Computed properties of TaNbB4 (P6/mmm)

The starting structure is that of TiNbB4 (P6/mmm), with Ti replaced by Ta.

How was it computed?
The geometry is from PBE (VASP, 520 eV cutoff) under symmetry constraints. Values from the machine-learned potential SevenNet-l3i5 follow a separate relaxation.

Computing times, on virtual CPUs of a shared server
Method | k-points | One run
PBE (VASP) | 13×13×5 | not given
r2SCAN (Quantum ESPRESSO) | 13×13×5 | 3.2 min on 2 CPUs
SevenNet-l3i5 | n/a | under 1 s on 1 CPU
One run is the wall time to compute the 6-atom cell from scratch, at fixed geometry with those k-points, plus any analysis of its bands, orbitals and charges, which differs between methods.

The density of states is a broadened average over interpolated bands, and can be 20% or more from the value at the Fermi level itself.

Where are the atoms?
{"space_group": "P6/mmm (No. 191)", "abc_angstrom": [3.104, 3.104, 6.653], "angles": [90, 90, 120], "sites": [["B", "4h", 0.3333, 0.6667, 0.2514], ["Nb", "1a", 0, 0, 0], ["Ta", "1b", 0, 0, 0.5]]}

What does the calculation predict?
Formation energy (eV/atom): PBE gives −0.694, SevenNet-l3i5 gives −0.681
Volume per atom (Å³): PBE gives 9.25, SevenNet-l3i5 gives 9.29
Bulk modulus (GPa): SevenNet-l3i5 gives 299
Density of states within 0.4 eV of E_F (states/eV per atom): PBE gives 0.34

It has no band gap in PBE, and the states at the Fermi level are mainly Nb d and Ta d.

What is known of its stability?
At 0 K, SevenNet-l3i5 finds no imaginary vibration in a supercell of 24 atoms.